Relaxed structures: W2MoGe2Si4

One point defect at a time was put into W2MoGe2Si4: Si vacancy (next to 4 Ge, 1 Mo, 1 Si and 4 W); Ge vacancy; W vacancy. The perfect cell has 27 atoms. Its lattice was held, and the atoms relaxed.

A neutral Si vacancy (next to 4 Ge, 1 Mo, 1 Si and 4 W) in W2MoGe2Si4 (Imm2), 27-atom cell, relaxed in PBE:
{"group": "Imm2", "cell": {"a": 9.792, "b": 9.799, "c": 8.005}, "sites": [["Ge", "4d", 0, 0.1648, 0.9993], ["Ge", "8e", 0.1593, 0.3419, 0.4966], ["Mo", "2b", 0, 0.5, 0.6876], ["Mo", "4c", 0.1654, 0, 0.173], ["Si", "2b", 0, 0.5, 0.0235], ["Si", "4c", 0.1659, 0, 0.4998], ["Si", "4c", 0.1729, 0, 0.8242], ["Si", "4d", 0, 0.1696, 0.3299], ["Si", "8e", 0.167, 0.3375, 0.8355], ["W", "4d", 0, 0.1621, 0.6663], ["W", "8e", 0.1727, 0.3302, 0.1627]]}

A neutral Ge vacancy in W2MoGe2Si4 (Imm2), 27-atom cell, relaxed in PBE:
26
Lattice="-4.8959 -4.8995 -4.0027 -4.8959 4.8995 4.0027 4.8959 4.8995 -4.0027" pbc="T T T"
Si -3.195 -0.071 -5.314
Si 3.264 3.302 -5.159
W -4.855 1.565 -4.027
W -1.632 1.626 -3.997
W -1.632 -1.609 -3.928
Si -3.26 -0.002 -2.662
Si -0.004 -0.002 -2.662
Ge -3.336 3.279 -2.684
Ge 0.072 3.279 -2.684
Ge 3.264 6.445 -2.682
Ge -3.262 6.527 -2.66
Ge -0.002 6.527 -2.66
Si -8.081 1.66 -1.363
Si -4.975 1.66 -1.363
Si -8.154 -1.596 -1.335
Si -4.902 -1.596 -1.335
Si -1.632 1.601 -1.336
Si -4.965 4.828 -1.311
Si -1.632 4.893 -1.293
Mo -3.312 0.052 -0.077
Mo 0.048 0.052 -0.077
Mo -6.528 -0.017 -0.047
W -3.243 3.293 0.005
W -0.021 3.293 0.005
W -3.305 6.465 -0.024
Si -1.632 4.961 1.312

A neutral W vacancy in W2MoGe2Si4 (Imm2), 27-atom cell, relaxed in PBE:
26
Lattice="-4.8959 -4.8995 -4.0027 -4.8959 4.8995 4.0027 4.8959 4.8995 -4.0027" pbc="T T T"
Ge -1.62 -1.613 -6.674
Si -3.264 0.015 -5.29
Si -0.005 0.003 -5.233
Si -3.264 3.3 -5.246
W -4.883 -1.61 -4.003
W -1.645 -1.61 -4.003
W -4.879 1.628 -4.001
W -1.649 1.628 -4.001
Si -3.264 0.012 -2.673
Ge -0.012 3.286 -2.671
Ge -3.264 6.508 -2.671
Ge -3.264 3.277 -2.598
Si -4.908 -1.608 -1.339
Si -1.62 -1.608 -1.339
Si -4.943 1.549 -1.326
Si -1.584 1.549 -1.326
Si -1.627 4.903 -1.23
Mo -6.539 -0.014 -0.057
Mo -3.264 -0.026 -0.055
W -3.264 6.506 0.006
Ge -4.82 1.701 1.264
Ge -1.707 1.701 1.264
Si -4.876 4.879 1.281
Si -1.652 4.879 1.281
Si -3.264 6.486 2.665
Mo -4.884 4.886 3.946
